Relaxed structures: NiSi2

The amount of Sb in strained NiSi2 was varied, by putting it in place of one Si atom in cells of 24, 12 and 6 atoms. In each cell the atoms and the lattice normal to the strained plane relaxed.

NiSi2 (R-3m), under -2% of biaxial strain in the (111) plane, relaxed in PBE (VASP):
{"group": "R-3m", "cell": {"a": 3.772, "c": 9.594}, "sites": [["Ni", "3a", 0, 0, 0], ["Si", "6c", 0, 0, 0.2468]]}

Sb substituting for Si in NiSi2 (R-3m), under -2% of biaxial strain in the (111) plane, 6.25% Sb, relaxed in PBE (VASP):
{"group": "R3m", "cell": {"a": 7.544, "c": 19.902}, "sites": [["Ni", "3a", 0, 0, 0.0051], ["Ni", "3a", 0, 0, 0.501], ["Ni", "9b", 0.1673, 0.3347, 0.3332], ["Ni", "9b", 0.1729, 0.3458, 0.8303], ["Sb", "3a", 0, 0, 0.8791], ["Si", "3a", 0, 0, 0.1207], ["Si", "3a", 0, 0, 0.379], ["Si", "3a", 0, 0, 0.6216], ["Si", "9b", 0.0014, 0.5007, 0.8779], ["Si", "9b", 0.0017, 0.5009, 0.3782], ["Si", "9b", 0.0072, 0.5036, 0.1194], ["Si", "9b", 0.172, 0.3441, 0.9589]]}

Sb substituting for Si in NiSi2 (R-3m), under -2% of biaxial strain in the (111) plane, 12.5% Sb, relaxed in PBE (VASP):
{"group": "R3m", "cell": {"a": 7.544, "c": 10.336}, "sites": [["Ni", "3a", 0, 0, 0.9914], ["Ni", "9b", 0.1746, 0.3493, 0.3386], ["Sb", "3a", 0, 0, 0.237], ["Si", "3a", 0, 0, 0.7669], ["Si", "9b", 0.0019, 0.501, 0.239], ["Si", "9b", 0.1709, 0.3417, 0.0906]]}

Sb substituting for Si in NiSi2 (R-3m), under -2% of biaxial strain in the (111) plane, 25% Sb, relaxed in PBE (VASP):
6
Lattice="3.7721 0 0 1.886 -3.2667 0 0 -2.1778 -7.4729" pbc="T T T"
Si 3.772 -4.356 -6.924
Sb 3.772 -2.178 -4.752
Ni 1.886 -1.089 -3.308
Si 1.886 -3.267 -2.521
Si 1.886 -1.089 -1.024
Ni 1.886 -3.267 -0.154
